Relaxed structures: Sn2Ge3SiN8

One point defect at a time was put into Sn2Ge3SiN8: Sn vacancy (6-fold site); Sn vacancy (4-fold site); H interstitial. The perfect cell has 28 atoms. Its lattice was held, and the atoms relaxed.

Sn2Ge3SiN8 (R3m), relaxed in r2SCAN+D3(BJ):
{"group": "R3m", "cell": {"a": 5.93, "c": 14.686}, "sites": [["Ge", "9b", 0.1686, 0.3373, 0.9576], ["N", "3a", 0, 0, 0.3621], ["N", "3a", 0, 0, 0.8782], ["N", "9b", 0.0004, 0.5002, 0.3703], ["N", "9b", 0.029, 0.5145, 0.885], ["Si", "3a", 0, 0, 0.7463], ["Sn", "3a", 0, 0, 0.1236], ["Sn", "3a", 0, 0, 0.5012]]}

A neutral Sn vacancy (6-fold site) in Sn2Ge3SiN8 (R3m), 28-atom cell, spin-polarized, relaxed in r2SCAN:
27
Lattice="2.9727 -5.1489 0 -2.9727 -5.1489 0 0 -3.4326 -9.8248" pbc="T T T"
N 0 -10.298 -9.437
N -1.479 -7.719 -9.304
N 1.479 -7.719 -9.304
N 0 -5.157 -9.304
Si 0 -6.865 -8.659
Sn 0 -3.433 -7.983
Sn 0 -10.298 -7.357
N 0 -6.865 -6.658
N 0 -12.159 -6.579
N -1.612 -9.367 -6.579
N 1.612 -9.367 -6.579
Ge -1.476 -7.717 -5.452
Ge 1.476 -7.717 -5.452
Ge 0 -5.161 -5.452
N 0 -3.433 -4.502
N 0 -8.631 -4.377
N -1.529 -5.982 -4.377
N 1.529 -5.982 -4.377
Si 0 -10.298 -3.7
Sn 0 -3.433 -2.509
N 0 -10.298 -1.785
N -1.367 -7.654 -1.703
N 1.367 -7.654 -1.703
N 0 -5.287 -1.703
Ge 0 -8.548 -0.694
Ge -1.458 -6.024 -0.694
Ge 1.458 -6.024 -0.694

A neutral Sn vacancy (6-fold site) in Sn2Ge3SiN8 (R3m), 28-atom cell, spin-polarized, relaxed in PBEsol:
27
Lattice="2.9762 -5.155 0 -2.9762 -5.155 0 0 -3.4366 -9.8327" pbc="T T T"
N 0 -10.31 -9.446
N -1.482 -7.729 -9.305
N 1.482 -7.729 -9.305
N 0 -5.162 -9.305
Si 0 -6.873 -8.646
Sn 0 -3.437 -7.992
Sn 0 -10.31 -7.368
N 0 -6.873 -6.679
N 0 -12.173 -6.576
N -1.614 -9.378 -6.576
N 1.614 -9.378 -6.576
Ge -1.472 -7.723 -5.439
Ge 1.472 -7.723 -5.439
Ge 0 -5.174 -5.439
N 0 -3.437 -4.496
N 0 -8.639 -4.394
N -1.529 -5.991 -4.394
N 1.529 -5.991 -4.394
Si 0 -10.31 -3.722
Sn 0 -3.437 -2.49
N 0 -10.31 -1.795
N -1.363 -7.66 -1.712
N 1.363 -7.66 -1.712
N 0 -5.299 -1.712
Ge 0 -8.559 -0.705
Ge -1.46 -6.03 -0.705
Ge 1.46 -6.03 -0.705

A neutral Sn vacancy (6-fold site) in Sn2Ge3SiN8 (R3m), 28-atom cell, spin-polarized, relaxed in r2SCAN+D3(BJ):
27
Lattice="2.965 -5.1355 0 -2.965 -5.1355 0 0 -3.4237 -9.7904" pbc="T T T"
N 0 -10.271 -9.404
N -1.475 -7.699 -9.273
N 1.475 -7.699 -9.273
N 0 -5.144 -9.273
Si 0 -6.847 -8.624
Sn 0 -3.424 -7.955
Sn 0 -10.271 -7.332
N 0 -12.126 -6.554
N -1.607 -9.343 -6.554
N 1.607 -9.343 -6.554
N 0 -6.847 -6.641
Ge -1.471 -7.697 -5.43
Ge 1.471 -7.697 -5.43
Ge 0 -5.149 -5.43
N 0 -3.424 -4.485
N 0 -8.605 -4.357
N -1.523 -5.968 -4.357
N 1.523 -5.968 -4.357
Si 0 -10.271 -3.683
Sn 0 -3.424 -2.5
N 0 -10.271 -1.781
N -1.361 -7.633 -1.703
N 1.361 -7.633 -1.703
N 0 -5.276 -1.703
Ge 0 -8.527 -0.693
Ge -1.454 -6.008 -0.693
Ge 1.454 -6.008 -0.693

A neutral Sn vacancy (4-fold site) in Sn2Ge3SiN8 (R3m), 28-atom cell, spin-polarized, relaxed in r2SCAN:
27
Lattice="2.9727 -5.1489 0 -2.9727 -5.1489 0 0 -3.4326 -9.8248" pbc="T T T"
N 0 -10.298 -9.512
N -1.484 -7.722 -9.289
N 1.484 -7.722 -9.289
N 0 -5.152 -9.289
Si 0 -6.865 -8.61
Sn 0 -3.433 -8.025
N 0 -6.865 -6.693
N 0 -12.194 -6.587
N -1.642 -9.35 -6.587
N 1.642 -9.35 -6.587
Ge -1.499 -7.731 -5.553
Ge 1.499 -7.731 -5.553
Ge 0 -5.134 -5.553
N 0 -8.582 -4.369
N -1.487 -6.007 -4.369
N 1.487 -6.007 -4.369
N 0 -3.433 -4.435
Si 0 -10.298 -3.775
Sn 0 -6.865 -3.088
Sn 0 -3.433 -2.411
N 0 -10.298 -1.791
N -1.353 -7.647 -1.695
N 1.353 -7.647 -1.695
N 0 -5.302 -1.695
Ge 0 -8.577 -0.611
Ge -1.483 -6.009 -0.611
Ge 1.483 -6.009 -0.611

A neutral Sn vacancy (4-fold site) in Sn2Ge3SiN8 (R3m), 28-atom cell, spin-polarized, relaxed in PBEsol:
27
Lattice="2.9762 -5.155 0 -2.9762 -5.155 0 0 -3.4366 -9.8327" pbc="T T T"
N 0 -10.31 -9.503
N -1.485 -7.73 -9.299
N 1.485 -7.73 -9.299
N 0 -5.159 -9.299
Si 0 -6.873 -8.616
Sn 0 -3.437 -8.025
N 0 -6.873 -6.706
N 0 -12.196 -6.596
N -1.633 -9.367 -6.596
N 1.633 -9.367 -6.596
Ge -1.502 -7.74 -5.56
Ge 1.502 -7.74 -5.56
Ge 0 -5.139 -5.56
N 0 -8.593 -4.375
N -1.489 -6.013 -4.375
N 1.489 -6.013 -4.375
N 0 -3.437 -4.448
Si 0 -10.31 -3.757
Sn 0 -6.873 -3.091
Sn 0 -3.437 -2.422
N 0 -10.31 -1.8
N -1.358 -7.658 -1.699
N 1.358 -7.658 -1.699
N 0 -5.305 -1.699
Ge 0 -8.579 -0.601
Ge -1.477 -6.02 -0.601
Ge 1.477 -6.02 -0.601

A neutral Sn vacancy (4-fold site) in Sn2Ge3SiN8 (R3m), 28-atom cell, spin-polarized, relaxed in r2SCAN+D3(BJ):
27
Lattice="2.965 -5.1355 0 -2.965 -5.1355 0 0 -3.4237 -9.7904" pbc="T T T"
N 0 -10.271 -9.467
N -1.479 -7.701 -9.257
N 1.479 -7.701 -9.257
N 0 -5.139 -9.257
Si 0 -6.847 -8.578
Sn 0 -3.424 -7.996
N 0 -6.847 -6.673
N 0 -12.155 -6.568
N -1.632 -9.329 -6.568
N 1.632 -9.329 -6.568
Ge -1.495 -7.71 -5.535
Ge 1.495 -7.71 -5.535
Ge 0 -5.122 -5.535
N 0 -8.56 -4.355
N -1.484 -5.991 -4.355
N 1.484 -5.991 -4.355
N 0 -3.424 -4.423
Si 0 -10.271 -3.757
Sn 0 -6.847 -3.077
Sn 0 -3.424 -2.404
N 0 -10.271 -1.789
N -1.35 -7.627 -1.687
N 1.35 -7.627 -1.687
N 0 -5.288 -1.687
Ge 0 -8.555 -0.605
Ge -1.479 -5.994 -0.605
Ge 1.479 -5.994 -0.605

A neutral H interstitial in Sn2Ge3SiN8 (R3m), 28-atom cell, relaxed in r2SCAN:
29
Lattice="2.9727 -5.1489 0 -2.9727 -5.1489 0 0 -3.4326 -9.8248" pbc="T T T"
N 0.067 -10.391 -9.272
N -1.518 -7.779 -9.208
N 1.436 -7.751 -9.25
N -0.015 -5.173 -9.212
Si -0.047 -6.892 -8.561
Sn -0.101 -3.431 -7.947
Sn -0.082 -10.306 -7.243
N -0.086 -6.871 -6.699
N -0.098 -12.174 -6.556
N -1.713 -9.364 -6.567
N 1.527 -9.36 -6.556
Ge -1.608 -7.729 -5.495
Ge 1.393 -7.726 -5.499
Ge -0.104 -5.126 -5.496
N -0.124 -8.544 -4.374
N 1.342 -6.004 -4.375
N -0.105 -3.43 -4.434
N -1.615 -5.99 -4.335
Si -0.161 -10.261 -3.842
Sn -0.109 -6.859 -3.037
Sn -0.046 -3.467 -2.392
N -0.215 -10.241 -2
H -2.346 -5.667 -1.921
N 1.3 -7.67 -1.672
N -1.422 -7.651 -1.61
N -0.087 -5.328 -1.607
Ge -0.022 -8.601 -0.589
Ge 1.437 -6.053 -0.591
Ge -1.353 -6.135 -0.286

A neutral H interstitial in Sn2Ge3SiN8 (R3m), 28-atom cell, relaxed in PBEsol:
29
Lattice="2.9762 -5.155 0 -2.9762 -5.155 0 0 -3.4366 -9.8327" pbc="T T T"
N 0.076 -10.403 -9.277
N 1.439 -7.755 -9.263
N -1.517 -7.784 -9.216
N -0.012 -5.171 -9.225
Si -0.042 -6.896 -8.567
Sn -0.104 -3.429 -7.952
Sn -0.084 -10.312 -7.248
N -0.086 -6.872 -6.707
N -0.1 -12.182 -6.559
N -1.717 -9.37 -6.571
N 1.527 -9.365 -6.559
Ge -1.609 -7.731 -5.497
Ge 1.392 -7.729 -5.5
Ge -0.106 -5.131 -5.499
N -0.125 -8.55 -4.376
N 1.343 -6.007 -4.379
N -0.106 -3.431 -4.438
N -1.617 -5.994 -4.341
Si -0.161 -10.269 -3.844
Sn -0.109 -6.864 -3.038
Sn -0.046 -3.473 -2.396
N -0.208 -10.269 -1.997
H -2.378 -5.77 -1.941
N 1.304 -7.676 -1.675
N -1.426 -7.655 -1.611
N -0.091 -5.333 -1.603
Ge -0.013 -8.614 -0.587
Ge 1.446 -6.054 -0.594
Ge -1.351 -6.132 -0.28

A neutral H interstitial in Sn2Ge3SiN8 (R3m), 28-atom cell, relaxed in r2SCAN+D3(BJ):
29
Lattice="2.965 -5.1355 0 -2.965 -5.1355 0 0 -3.4237 -9.7904" pbc="T T T"
N 0.068 -10.367 -9.239
N -1.515 -7.759 -9.178
N 1.431 -7.73 -9.219
N -0.017 -5.161 -9.181
Si -0.048 -6.875 -8.531
Sn -0.102 -3.422 -7.92
Sn -0.083 -10.28 -7.218
N -0.088 -6.853 -6.676
N -0.099 -12.141 -6.533
N -1.71 -9.341 -6.545
N 1.521 -9.336 -6.533
Ge -1.605 -7.709 -5.476
Ge 1.388 -7.706 -5.479
Ge -0.105 -5.113 -5.476
N -0.124 -8.523 -4.359
N 1.339 -5.988 -4.359
N -0.105 -3.421 -4.417
N -1.612 -5.974 -4.319
Si -0.161 -10.234 -3.828
Sn -0.108 -6.842 -3.027
Sn -0.044 -3.459 -2.384
N -0.213 -10.213 -1.989
H -2.325 -5.637 -1.914
N 1.298 -7.652 -1.667
N -1.419 -7.631 -1.604
N -0.085 -5.314 -1.601
Ge -0.023 -8.581 -0.588
Ge 1.436 -6.04 -0.589
Ge -1.351 -6.121 -0.285
